Relaxed structures: Ba2Ga3Si

In Ba2Ga3Si, one Si atom in 4 was replaced by Cu, Ge or As. All runs used one cell of 24 atoms, in which the atoms and the lattice relaxed.

Ba2Ga3Si (Fmmm), relaxed in HSE06:
{"group": "Fmmm", "cell": {"a": 8.707, "b": 10.268, "c": 15.056}, "sites": [["Ba", "8f", 0.25, 0.25, 0.25], ["Ba", "8h", 0, 0.2412, 0], ["Ga", "8i", 0, 0, 0.3326], ["Ga", "16n", 0.2497, 0, 0.0841], ["Si", "8i", 0, 0, 0.1672]]}

Cu substituting for Si in Ba2Ga3Si (Fmmm), 1 in 4, relaxed in r2SCAN:
24
Lattice="-8.6776 0 0 0 -5.1132 -7.5578 0 -5.1132 7.5578" pbc="T T T"
Ga -6.522 -5.113 -6.268
Ga -2.156 -5.113 -6.268
Ga -4.339 -5.113 -5.033
Si 0 -5.113 -5.037
Ga 0 -5.113 -2.565
Si -4.339 -5.113 -2.537
Ga -6.52 -5.113 -1.286
Ga -2.158 -5.113 -1.286
Ba 0 -7.731 -0.011
Ba -4.339 -7.579 0.005
Ba -4.339 -2.647 0.005
Ba 0 -2.496 -0.011
Ga -6.465 -5.113 1.265
Ga -2.212 -5.113 1.265
Cu -4.339 -5.113 2.548
Ga 0 -5.113 2.516
Ba -6.502 -7.635 3.785
Ba -2.175 -7.635 3.785
Ba -6.502 -2.592 3.785
Ba -2.175 -2.592 3.785
Ga -4.339 -5.113 5.016
Si 0 -5.113 5.036
Ga -6.488 -5.113 6.31
Ga -2.189 -5.113 6.31

Cu substituting for Si in Ba2Ga3Si (Fmmm), 1 in 4, relaxed in PBEsol:
24
Lattice="-8.6147 0 0 0 -5.0014 -7.4928 0 -5.0014 7.4928" pbc="T T T"
Ga -6.476 -5.001 -6.213
Ga -2.138 -5.001 -6.213
Ga -4.307 -5.001 -4.985
Si 0 -5.001 -4.997
Si -4.307 -5.001 -2.514
Ga 0 -5.001 -2.547
Ga -6.469 -5.001 -1.276
Ga -2.146 -5.001 -1.276
Ba 0 -7.555 -0.017
Ba -4.307 -7.416 0.013
Ba -4.307 -2.587 0.013
Ba 0 -2.448 -0.017
Ga -6.414 -5.001 1.263
Ga -2.201 -5.001 1.263
Cu -4.307 -5.001 2.521
Ga 0 -5.001 2.495
Ba -6.454 -7.467 3.752
Ba -2.161 -7.467 3.752
Ba -6.454 -2.535 3.752
Ba -2.161 -2.535 3.752
Ga -4.307 -5.001 4.965
Si 0 -5.001 4.993
Ga -6.446 -5.001 6.253
Ga -2.168 -5.001 6.253

Cu substituting for Si in Ba2Ga3Si (Fmmm), 1 in 4, relaxed in HSE06:
24
Lattice="-8.7185 0 0 0 -5.1052 -7.6147 0 -5.1052 7.6147" pbc="T T T"
Ga -6.555 -5.105 -6.309
Ga -2.163 -5.105 -6.309
Ga -4.359 -5.105 -5.071
Si 0 -5.105 -5.07
Si -4.359 -5.105 -2.562
Ga 0 -5.105 -2.594
Ga -6.557 -5.105 -1.305
Ga -2.161 -5.105 -1.305
Ba 0 -7.745 -0.01
Ba -4.359 -7.549 -0.005
Ba -4.359 -2.662 -0.005
Ba 0 -2.465 -0.01
Ga -6.515 -5.105 1.249
Ga -2.203 -5.105 1.249
Ga 0 -5.105 2.543
Cu -4.359 -5.105 2.583
Ba -6.537 -7.62 3.817
Ba -2.181 -7.62 3.817
Ba -6.537 -2.591 3.817
Ba -2.181 -2.591 3.817
Ga -4.359 -5.105 5.078
Si 0 -5.105 5.076
Ga -6.516 -5.105 6.369
Ga -2.202 -5.105 6.369

Ge substituting for Si in Ba2Ga3Si (Fmmm), 1 in 4, relaxed in r2SCAN:
24
Lattice="-8.6922 0 0 0 -5.1339 -7.52 0 -5.1339 7.52" pbc="T T T"
Ga -6.525 -5.134 -6.249
Ga -2.168 -5.134 -6.249
Ga -4.346 -5.134 -5.004
Si 0 -5.134 -5.005
Si -4.346 -5.134 -2.518
Ga 0 -5.134 -2.526
Ga -6.519 -5.134 -1.278
Ga -2.173 -5.134 -1.278
Ba 0 -7.775 -0.006
Ba -4.346 -7.624 0.005
Ba -4.346 -2.644 0.005
Ba 0 -2.492 -0.006
Ga -6.549 -5.134 1.241
Ga -2.143 -5.134 1.241
Ge -4.346 -5.134 2.518
Ga 0 -5.134 2.52
Ba -6.519 -7.695 3.76
Ba -2.173 -7.695 3.76
Ba -6.519 -2.572 3.76
Ba -2.173 -2.572 3.76
Ga -4.346 -5.134 5.048
Si 0 -5.134 5.005
Ga -6.529 -5.134 6.266
Ga -2.164 -5.134 6.266

Ge substituting for Si in Ba2Ga3Si (Fmmm), 1 in 4, relaxed in PBEsol:
24
Lattice="-8.6391 0 0 0 -5.0164 -7.4654 0 -5.0164 7.4654" pbc="T T T"
Ga -6.49 -5.016 -6.2
Ga -2.149 -5.016 -6.2
Ga -4.32 -5.016 -4.965
Si 0 -5.016 -4.969
Si -4.32 -5.016 -2.5
Ga 0 -5.016 -2.509
Ga -6.473 -5.016 -1.273
Ga -2.166 -5.016 -1.273
Ba 0 -7.583 -0.005
Ba -4.32 -7.466 0.003
Ba -4.32 -2.567 0.003
Ba 0 -2.449 -0.005
Ga -6.503 -5.016 1.237
Ga -2.136 -5.016 1.237
Ge -4.32 -5.016 2.5
Ga 0 -5.016 2.506
Ba -6.482 -7.522 3.734
Ba -2.157 -7.522 3.734
Ba -6.482 -2.511 3.734
Ba -2.157 -2.511 3.734
Ga -4.32 -5.016 5.008
Si 0 -5.016 4.969
Ga -6.496 -5.016 6.216
Ga -2.144 -5.016 6.216

Ge substituting for Si in Ba2Ga3Si (Fmmm), 1 in 4, relaxed in HSE06:
24
Lattice="-8.7265 0 0 0 -5.1342 -7.544 0 -5.1342 7.544" pbc="T T T"
Ga -6.548 -5.134 -6.27
Ga -2.178 -5.134 -6.27
Ga -4.363 -5.134 -5.019
Si 0 -5.134 -5.021
Si -4.363 -5.134 -2.526
Ga 0 -5.134 -2.534
Ga -6.547 -5.134 -1.281
Ga -2.18 -5.134 -1.281
Ba 0 -7.799 -0.004
Ba -4.363 -7.602 0.002
Ba -4.363 -2.666 0.002
Ba 0 -2.469 -0.004
Ga -6.576 -5.134 1.246
Ga -2.151 -5.134 1.246
Ge -4.363 -5.134 2.526
Ga 0 -5.134 2.529
Ba -6.547 -7.698 3.773
Ba -2.179 -7.698 3.773
Ba -6.547 -2.571 3.773
Ba -2.179 -2.571 3.773
Si 0 -5.134 5.022
Ga -4.363 -5.134 5.061
Ga -6.553 -5.134 6.286
Ga -2.174 -5.134 6.286

As substituting for Si in Ba2Ga3Si (Fmmm), 1 in 4, relaxed in r2SCAN:
24
Lattice="-8.6828 0 0 0 -5.136 -7.4983 0 -5.136 7.4983" pbc="T T T"
Ga -6.507 -5.136 -6.225
Ga -2.176 -5.136 -6.225
Ga -4.341 -5.136 -4.997
Si 0 -5.136 -4.99
Si -4.341 -5.136 -2.516
Ga 0 -5.136 -2.513
Ga -6.508 -5.136 -1.299
Ga -2.175 -5.136 -1.299
Ba 0 -7.807 -0.011
Ba -4.341 -7.592 0.029
Ba -4.341 -2.68 0.029
Ba 0 -2.465 -0.011
Ga -6.606 -5.136 1.196
Ga -2.077 -5.136 1.196
As -4.341 -5.136 2.513
Ga 0 -5.136 2.542
Ba -6.499 -7.689 3.741
Ba -2.184 -7.689 3.741
Ba -6.499 -2.584 3.741
Ba -2.184 -2.584 3.741
Si 0 -5.136 4.996
Ga -4.341 -5.136 5.106
Ga -6.53 -5.136 6.254
Ga -2.153 -5.136 6.254

As substituting for Si in Ba2Ga3Si (Fmmm), 1 in 4, relaxed in PBEsol:
24
Lattice="-8.6223 0 0 0 -5.0172 -7.4517 0 -5.0172 7.4517" pbc="T T T"
Ga -6.468 -5.017 -6.182
Ga -2.155 -5.017 -6.182
Ga -4.311 -5.017 -4.961
Si 0 -5.017 -4.957
Si -4.311 -5.017 -2.502
Ga 0 -5.017 -2.5
Ga -6.458 -5.017 -1.292
Ga -2.164 -5.017 -1.292
Ba 0 -7.614 -0.011
Ba -4.311 -7.429 0.028
Ba -4.311 -2.605 0.028
Ba 0 -2.42 -0.011
Ga -6.55 -5.017 1.193
Ga -2.072 -5.017 1.193
As -4.311 -5.017 2.497
Ga 0 -5.017 2.528
Ba -6.452 -7.51 3.718
Ba -2.17 -7.51 3.718
Ba -6.452 -2.524 3.718
Ba -2.17 -2.524 3.718
Si 0 -5.017 4.966
Ga -4.311 -5.017 5.063
Ga -6.489 -5.017 6.213
Ga -2.133 -5.017 6.213

As substituting for Si in Ba2Ga3Si (Fmmm), 1 in 4, relaxed in HSE06:
24
Lattice="-8.7117 0 0 0 -5.136 -7.5212 0 -5.136 7.5212" pbc="T T T"
Ga -6.527 -5.136 -6.245
Ga -2.185 -5.136 -6.245
Ga -4.356 -5.136 -5.012
Si 0 -5.136 -5.005
Si -4.356 -5.136 -2.524
Ga 0 -5.136 -2.519
Ga -6.528 -5.136 -1.302
Ga -2.183 -5.136 -1.302
Ba 0 -7.827 -0.006
Ba -4.356 -7.574 0.023
Ba -4.356 -2.698 0.023
Ba 0 -2.445 -0.006
Ga -6.624 -5.136 1.205
Ga -2.088 -5.136 1.205
As -4.356 -5.136 2.519
Ga 0 -5.136 2.555
Ba -6.525 -7.693 3.754
Ba -2.187 -7.693 3.754
Ba -6.525 -2.579 3.754
Ba -2.187 -2.579 3.754
Si 0 -5.136 5.013
Ga -4.356 -5.136 5.112
Ga -6.55 -5.136 6.27
Ga -2.162 -5.136 6.27
